Tetragonal Hg3Fe4O6F6 from first principles

The starting structure is that of Zn3Sb4O6F6 (I-43m), with Sb replaced by Fe, and Zn replaced by Hg.

Method
VASP relaxed the atoms and the lattice in PBE+U, with PBE PAW potentials (O, F, Fe_pv, Hg), a 520 eV cutoff, Gaussian smearing of 0.05 eV, U = 5.3 eV on Fe d and 4×4×4 k-points along the computed cell's own vectors. r2SCAN was run once at that geometry, with no U, from the same starting spins. The spins are collinear and spin–orbit coupling is left out, so no moment has an orbital part. An atom's moment is the part within a sphere round it, so the atoms' moments needn't add up to the cell's. In a test, such moments on V to Ni lay typically 0.2 to 0.4 μB from measured ordered moments. In a test, a search of spin orders like the one below ended with antiparallel spins for three in four known antiferromagnets, and with parallel ones for seven in eight ferromagnets.

Computing times, on virtual CPUs of a shared Intel Xeon server
Method | k-points | Work | Runs | Total CPU time
PBE+U (VASP) | 4×4×4 | 1 cell of 19 atoms, relaxed | 7 | 4 h
r2SCAN (VASP) | 4×4×4 | 1 cell of 19 atoms, fixed geometry | 1 | 2.1 h
A total includes any relaxation, mostly from another method's geometry, and further runs for band edges, spin states, other properties or references, whose cells and meshes can differ.

A machine-learned potential finds that the relaxed structure, once disturbed, distorts and gains about 433 meV per atom or more. The relaxed crystal lies within 0.1 Å of the higher symmetry I-43m. In a test of crystals so near a higher symmetry, about one in twenty had stopped over 1 meV per atom short of its minimum. The PBE+U formation energy is against the pure elements, each relaxed by the same method but with no U on Fe. It includes the fitted corrections of Wang et al. (2021) that the Materials Project uses: −0.687 eV for each O, −0.462 eV for each F and −2.256 eV for each Fe. In a test on known compounds, such values lay typically 0.05 eV per atom from measured enthalpies, and over 0.18 in one case of ten. It doesn't show whether the crystal is stable against other compounds.

Structure
The crystal is tetragonal (I-42m). Its 19-atom cell in fractional coordinates:
a, b, c = 7.848, 7.848, 7.848 Å; α, β, γ = 109.47°, 109.48°, 109.47°
O 0 0.7714 0.7714
O 0.2374 0 0.2374
O 0 0.2286 0.2286
O 0.7626 0 0.7626
O 0.2286 0.2286 0
O 0.7714 0.7714 0
F 0.248 0.748 0.5
F 0.752 0.252 0.5
F 0.5 0.252 0.752
F 0.5 0.748 0.248
F 0.75 0.5 0.25
F 0.25 0.5 0.75
Fe 0.2433 0 0.0016
Fe 0.0016 0 0.2433
Fe 0.9984 0.2416 0.9984
Fe 0.7567 0.7584 0.7567
Hg 0 0.5 0.5
Hg 0.5 0 0.5
Hg 0.5 0.5 0

Spin moments in μB, in the same order of atoms:
PBE+U: 0.00 0.32 0.00 −0.31 0.00 0.00 0.00 0.00 0.00 0.00 0.00 0.00 4.09 4.09 −4.09 −4.09 0.00 0.00 0.00
r2SCAN: 0.00 0.40 0.00 −0.40 0.00 0.00 0.00 0.00 0.00 0.00 0.00 0.00 3.84 3.84 −3.84 −3.84 0.00 0.00 0.00

Results
Property | Method and value
Net spin moment of the 19-atom cell | PBE+U gives 0.00 μB, r2SCAN gives 0.00 μB
Formation energy | PBE+U gives −1.285 eV/atom
Volume | PBE+U gives 19.58 Å³ per atom

In PBE+U the state given has antiparallel spins that cancel, and a gap at the computed k-points. Its spins started with sizes of 5 μB on Fe. The crystal was first relaxed from a start with parallel spins, and two other patterns of signs were then tried at that geometry. The lower lay 135 meV per atom of Fe below the first state, so it was relaxed in its turn and is the one given. The first had parallel spins, with a net moment of 19.99 μB for this cell. An order that wasn't tried may lie lower. The relaxation kept the symmetry of the atoms and their starting spins. Any distortions of under 0.02 Å were then averaged out. The crystal started in the space group I-43m and ended in I-42m. That change may belong to this one state at 0 K, and need not be seen in a sample.